Relaxed structures: Mg2Zn3Se4Te

In Mg2Zn3Se4Te, every Mg atom was replaced by Be, Ca or Cd. Each began in the structure of Mg2Zn3Se4Te, and the atoms and the lattice relaxed within its symmetry.

Mg2Zn3Se4Te (Imm2), relaxed in vdW-DF-C09 (SIESTA):
{"group": "Imm2", "cell": {"a": 4.169, "b": 4.192, "c": 29.423}, "sites": [["Mg", "2b", 0, 0.5, 0.1961], ["Mg", "2b", 0, 0.5, 0.5928], ["Se", "2a", 0, 0, 0.1446], ["Se", "2a", 0, 0, 0.3578], ["Se", "2a", 0, 0, 0.542], ["Se", "2a", 0, 0, 0.9497], ["Te", "2a", 0, 0, 0.7571], ["Zn", "2b", 0, 0.5, 0.4035], ["Zn", "2b", 0, 0.5, 0.8109], ["Zn", "2b", 0, 0.5, 0.9955]]}

Be2Zn3Se4Te (Imm2), relaxed in PBEsol (our DFT code):
{"group": "Imm2", "cell": {"a": 3.895, "b": 3.907, "c": 27.773}, "sites": [["Be", "2b", 0, 0.5, 0.3981], ["Be", "2b", 0, 0.5, 0.8115], ["Se", "2a", 0, 0, 0.1488], ["Se", "2a", 0, 0, 0.355], ["Se", "2a", 0, 0, 0.5449], ["Se", "2a", 0, 0, 0.9406], ["Te", "2a", 0, 0, 0.761], ["Zn", "2b", 0, 0.5, 0.2006], ["Zn", "2b", 0, 0.5, 0.5967], ["Zn", "2b", 0, 0.5, 0.9928]]}

Ca2Zn3Se4Te (Imm2), unstable to distortion according to a learned potential, relaxed in PBEsol (our DFT code):
{"group": "Imm2", "cell": {"a": 4.176, "b": 4.232, "c": 31.412}, "sites": [["Ca", "2a", 0, 0, 0.2027], ["Ca", "2a", 0, 0, 0.5867], ["Se", "2b", 0, 0.5, 0.1452], ["Se", "2b", 0, 0.5, 0.3619], ["Se", "2b", 0, 0.5, 0.529], ["Se", "2b", 0, 0.5, 0.9452], ["Te", "2b", 0, 0.5, 0.7705], ["Zn", "2a", 0, 0, 0.4031], ["Zn", "2a", 0, 0, 0.8192], ["Zn", "2a", 0, 0, 0.9865]]}

Cd2Zn3Se4Te (Imm2), relaxed in r2SCAN (our DFT code):
{"group": "Imm2", "cell": {"a": 4.177, "b": 4.198, "c": 29.877}, "sites": [["Cd", "2a", 0, 0, 0.1991], ["Cd", "2a", 0, 0, 0.5913], ["Se", "2b", 0, 0.5, 0.1454], ["Se", "2b", 0, 0.5, 0.3585], ["Se", "2b", 0, 0.5, 0.5375], ["Se", "2b", 0, 0.5, 0.9482], ["Te", "2b", 0, 0.5, 0.7609], ["Zn", "2a", 0, 0, 0.4033], ["Zn", "2a", 0, 0, 0.813], ["Zn", "2a", 0, 0, 0.9928]]}

Cd2Zn3Se4Te (Imm2), relaxed in PBEsol (our DFT code):
{"group": "Imm2", "cell": {"a": 4.149, "b": 4.17, "c": 29.634}, "sites": [["Cd", "2a", 0, 0, 0.199], ["Cd", "2a", 0, 0, 0.5915], ["Se", "2b", 0, 0.5, 0.1455], ["Se", "2b", 0, 0.5, 0.3583], ["Se", "2b", 0, 0.5, 0.5379], ["Se", "2b", 0, 0.5, 0.9483], ["Te", "2b", 0, 0.5, 0.7606], ["Zn", "2a", 0, 0, 0.4032], ["Zn", "2a", 0, 0, 0.8128], ["Zn", "2a", 0, 0, 0.993]]}

Cd2Zn3Se4Te (Imm2), relaxed in vdW-DF-C09 (SIESTA):
{"group": "Imm2", "cell": {"a": 4.195, "b": 4.215, "c": 29.762}, "sites": [["Cd", "2a", 0, 0, 0.1985], ["Cd", "2a", 0, 0, 0.5916], ["Se", "2b", 0, 0.5, 0.1452], ["Se", "2b", 0, 0.5, 0.3584], ["Se", "2b", 0, 0.5, 0.5383], ["Se", "2b", 0, 0.5, 0.9485], ["Te", "2b", 0, 0.5, 0.76], ["Zn", "2a", 0, 0, 0.4034], ["Zn", "2a", 0, 0, 0.8126], ["Zn", "2a", 0, 0, 0.9934]]}

Cd2Zn3Se4Te (Imm2), held on the lattice of Mg2Zn3Se4Te, relaxed in r2SCAN (our DFT code):
{"group": "Imm2", "cell": {"a": 4.139, "b": 4.158, "c": 29.439}, "sites": [["Cd", "2b", 0, 0.5, 0.1991], ["Cd", "2b", 0, 0.5, 0.5912], ["Se", "2a", 0, 0, 0.1453], ["Se", "2a", 0, 0, 0.3587], ["Se", "2a", 0, 0, 0.5373], ["Se", "2a", 0, 0, 0.9482], ["Te", "2a", 0, 0, 0.7611], ["Zn", "2b", 0, 0.5, 0.4033], ["Zn", "2b", 0, 0.5, 0.8133], ["Zn", "2b", 0, 0.5, 0.9927]]}

Cd2Zn3Se4Te (Imm2), held on the lattice of Mg2Zn3Se4Te, relaxed in PBEsol (our DFT code):
{"group": "Imm2", "cell": {"a": 4.113, "b": 4.136, "c": 29.369}, "sites": [["Cd", "2a", 0, 0, 0.199], ["Cd", "2a", 0, 0, 0.5914], ["Se", "2b", 0, 0.5, 0.1454], ["Se", "2b", 0, 0.5, 0.3584], ["Se", "2b", 0, 0.5, 0.5377], ["Se", "2b", 0, 0.5, 0.9482], ["Te", "2b", 0, 0.5, 0.7607], ["Zn", "2a", 0, 0, 0.4032], ["Zn", "2a", 0, 0, 0.8129], ["Zn", "2a", 0, 0, 0.9929]]}
